Relaxed structures: LiS

In LiS, a fraction x of the S atoms was replaced by Se. Every composition used one cell of 8 atoms with 4 of these sites, and the atoms and the lattice relaxed.

LiS (P63/mmc), relaxed in LDA (GPAW):
{"group": "P6_3/mmc", "cell": {"a": 3.892, "c": 9.311}, "sites": [["Li", "2a", 0, 0, 0], ["Li", "2c", "1/3", "2/3", 0.25], ["S", "4f", "1/3", "2/3", 0.6346]]}

LiS (P63/mmc), relaxed in r2SCAN+rVV10 (VASP):
{"group": "P6_3/mmc", "cell": {"a": 3.95, "c": 9.549}, "sites": [["Li", "2a", 0, 0, 0], ["Li", "2c", "1/3", "2/3", 0.25], ["S", "4f", "1/3", "2/3", 0.6379]]}

Li4SeS3 (P3m1), relaxed in PBEsol (VASP):
{"group": "P3m1", "cell": {"a": 3.995, "c": 9.576}, "sites": [["Li", "1a", 0, 0, 0.001], ["Li", "1a", 0, 0, 0.4928], ["Li", "1b", "1/3", "2/3", 0.2458], ["Li", "1c", "2/3", "1/3", 0.763], ["S", "1b", "1/3", "2/3", 0.8695], ["S", "1c", "2/3", "1/3", 0.1369], ["S", "1c", "2/3", "1/3", 0.3616], ["Se", "1b", "1/3", "2/3", 0.6292]]}

Li4SeS3 (P3m1), relaxed in LDA (GPAW):
{"group": "P3m1", "cell": {"a": 3.946, "c": 9.466}, "sites": [["Li", "1a", 0, 0, 0.0015], ["Li", "1a", 0, 0, 0.492], ["Li", "1b", "1/3", "2/3", 0.2459], ["Li", "1c", "2/3", "1/3", 0.7637], ["S", "1b", "1/3", "2/3", 0.8705], ["S", "1c", "2/3", "1/3", 0.1354], ["S", "1c", "2/3", "1/3", 0.3628], ["Se", "1b", "1/3", "2/3", 0.6282]]}

Li4SeS3 (P3m1), relaxed in r2SCAN+rVV10 (VASP):
{"group": "P3m1", "cell": {"a": 4.007, "c": 9.711}, "sites": [["Li", "1a", 0, 0, 0.0014], ["Li", "1a", 0, 0, 0.4929], ["Li", "1b", "1/3", "2/3", 0.2463], ["Li", "1c", "2/3", "1/3", 0.7624], ["S", "1b", "1/3", "2/3", 0.8675], ["S", "1c", "2/3", "1/3", 0.1386], ["S", "1c", "2/3", "1/3", 0.3592], ["Se", "1b", "1/3", "2/3", 0.6317]]}

Li2SeS (P63mc), relaxed in PBEsol (VASP):
{"group": "P6_3mc", "cell": {"a": 4.048, "c": 9.732}, "sites": [["Li", "2a", 0, 0, 0.4945], ["Li", "2b", "1/3", "2/3", 0.259], ["S", "2b", "1/3", "2/3", 0.8667], ["Se", "2b", "1/3", "2/3", 0.6298]]}

Li2SeS (P63mc), relaxed in LDA (GPAW):
{"group": "P6_3mc", "cell": {"a": 3.996, "c": 9.618}, "sites": [["Li", "2a", 0, 0, 0.4944], ["Li", "2b", "1/3", "2/3", 0.2593], ["S", "2b", "1/3", "2/3", 0.8677], ["Se", "2b", "1/3", "2/3", 0.6287]]}

Li2SeS (P63mc), relaxed in r2SCAN+rVV10 (VASP):
{"group": "P6_3mc", "cell": {"a": 4.061, "c": 9.872}, "sites": [["Li", "2a", 0, 0, 0.4956], ["Li", "2b", "1/3", "2/3", 0.2585], ["S", "2b", "1/3", "2/3", 0.864], ["Se", "2b", "1/3", "2/3", 0.6318]]}

Li4Se3S (P3m1), relaxed in PBEsol (VASP):
{"group": "P3m1", "cell": {"a": 4.104, "c": 9.879}, "sites": [["Li", "1a", 0, 0, 0.5016], ["Li", "1a", 0, 0, 0.9938], ["Li", "1b", "1/3", "2/3", 0.2462], ["Li", "1c", "2/3", "1/3", 0.7631], ["S", "1b", "1/3", "2/3", 0.8655], ["Se", "1b", "1/3", "2/3", 0.6317], ["Se", "1c", "2/3", "1/3", 0.1253], ["Se", "1c", "2/3", "1/3", 0.3728]]}

Li4Se3S (P3m1), relaxed in LDA (GPAW):
{"group": "P3m1", "cell": {"a": 4.05, "c": 9.764}, "sites": [["Li", "1a", 0, 0, 0.5015], ["Li", "1a", 0, 0, 0.9936], ["Li", "1b", "1/3", "2/3", 0.246], ["Li", "1c", "2/3", "1/3", 0.7639], ["S", "1b", "1/3", "2/3", 0.8666], ["Se", "1b", "1/3", "2/3", 0.6307], ["Se", "1c", "2/3", "1/3", 0.1242], ["Se", "1c", "2/3", "1/3", 0.3735]]}

Li4Se3S (P3m1), relaxed in r2SCAN+rVV10 (VASP):
{"group": "P3m1", "cell": {"a": 4.118, "c": 10.025}, "sites": [["Li", "1a", 0, 0, 0.5017], ["Li", "1a", 0, 0, 0.9942], ["Li", "1b", "1/3", "2/3", 0.2465], ["Li", "1c", "2/3", "1/3", 0.762], ["S", "1b", "1/3", "2/3", 0.8635], ["Se", "1b", "1/3", "2/3", 0.6345], ["Se", "1c", "2/3", "1/3", 0.1275], ["Se", "1c", "2/3", "1/3", 0.37]]}

LiSe (P63/mmc), relaxed in r2SCAN (VASP):
{"group": "P6_3/mmc", "cell": {"a": 4.181, "c": 10.201}, "sites": [["Li", "2a", 0, 0, 0], ["Li", "2c", "1/3", "2/3", 0.25], ["Se", "4f", "1/3", "2/3", 0.6308]]}

LiSe (P63/mmc), relaxed in LDA (GPAW):
{"group": "P6_3/mmc", "cell": {"a": 4.099, "c": 9.915}, "sites": [["Li", "2a", 0, 0, 0], ["Li", "2c", "1/3", "2/3", 0.25], ["Se", "4f", "1/3", "2/3", 0.627]]}

LiSe (P63/mmc), relaxed in r2SCAN+rVV10 (VASP):
{"group": "P6_3/mmc", "cell": {"a": 4.17, "c": 10.176}, "sites": [["Li", "2a", 0, 0, 0], ["Li", "2c", "1/3", "2/3", 0.25], ["Se", "4f", "1/3", "2/3", 0.6304]]}
